Relaxed structures: PdTe2

In PdTe2, every Pd atom was replaced by Nb or Pt. Each began in the structure of PdTe2, and the atoms and the lattice relaxed within its symmetry.

NbTe2 (P-3m1), relaxed in PBEsol (VASP):
{"group": "P-3m1", "cell": {"a": 3.629, "c": 6.679}, "sites": [["Nb", "1a", 0, 0, 0], ["Te", "2d", "1/3", "2/3", 0.2741]]}

NbTe2 (P-3m1), relaxed in PBE (GPAW) (doubtful: it relaxed to a cell whose proportions differ from the given one's by over 8%):
{"group": "P-3m1", "cell": {"a": 3.672, "c": 7.321}, "sites": [["Nb", "1a", 0, 0, 0], ["Te", "2d", "1/3", "2/3", 0.2515]]}

NbTe2 (P-3m1), held on the lattice of PdTe2, relaxed in PBEsol (VASP):
{"group": "P-3m1", "cell": {"a": 4.039, "c": 5.074}, "sites": [["Nb", "1a", 0, 0, 0], ["Te", "2d", "1/3", "2/3", 0.29]]}

NbTe2 (P-3m1), held on the lattice of PdTe2, relaxed in PBE (GPAW):
{"group": "P-3m1", "cell": {"a": 4.093, "c": 5.199}, "sites": [["Nb", "1a", 0, 0, 0], ["Te", "2d", "1/3", "2/3", 0.2868]]}
